Orthorhombic BaCa2MgSe4 from first principles

The starting structure is a calculated one from the Alexandria database (agm004778286).

We optimised the atoms and lattice with plane-wave r2SCAN in our DFT code, keeping the symmetry. For comparison we relaxed it with PBEsol (our DFT code) and the machine-learned potential SevenNet-l3i5.

Computing times, on virtual CPUs of a shared AMD EPYC server
Method | k-points | One run
r2SCAN (our DFT code) | 7×7×2 | 97 s on 2 CPUs
r2SCAN (VASP) | 7×7×2 | not given
PBEsol (our DFT code) | 7×7×2 | 1.7 min on 1 CPU
MS1 (VASP) | 7×7×2 | not given
r2SCAN+rVV10 (our DFT code) | 7×7×2 | 52 s on 2 CPUs
HSE12 (our DFT code) | 4×4×1 | 70 s on 2 CPUs
HSE06 (VASP) | 3×3×1 | not given
HSE12 (VASP) | 4×4×1 | not given
SevenNet-l3i5 | n/a | under 1 s on 1 CPU
One run is the wall time to compute the 16-atom cell from scratch, at fixed geometry with those k-points, plus any analysis of its bands, orbitals and charges, which differs between methods. Semilocal runs correct the energies, forces and stresses of HSE06 (VASP) for a coarse k-mesh, and a single run's time leaves them out.

The crystal is orthorhombic (Cmcm). Its primitive cell in fractional coordinates:
a, b, c = 7.524, 7.524, 14.647 Å; α, β, γ = 90°, 90°, 146.95°
Mg 0.1531 0.8469 0.25
Mg 0.8469 0.1531 0.75
Ca 0.6285 0.3715 0.0491
Ca 0.3715 0.6285 0.9509
Ca 0.3715 0.6285 0.5491
Ca 0.6285 0.3715 0.4509
Se 0 0 0
Se 0 0 0.5
Se 0.5556 0.4444 0.25
Se 0.4444 0.5556 0.75
Se 0.7375 0.2625 0.6172
Se 0.2625 0.7375 0.3828
Se 0.2625 0.7375 0.1172
Se 0.7375 0.2625 0.8828
Ba 0.8808 0.1192 0.25
Ba 0.1192 0.8808 0.75

Ba has 6 Se at 3.31 to 3.36 Å; Ca has 6 Se at 2.90 to 3.13 Å; Mg has 4 Se at 2.51 to 2.56 Å.

Property | r2SCAN | PBEsol | SevenNet-l3i5
Formation energy (eV/atom) | −2.085 | −1.810 | −1.795
Bulk modulus (GPa) | n/a | 44 | 42
Shear modulus (GPa) | n/a | 18 | 14

At 0 K, PBEsol finds it unstable, with imaginary vibration at the zone centre (down to 33i cm⁻¹).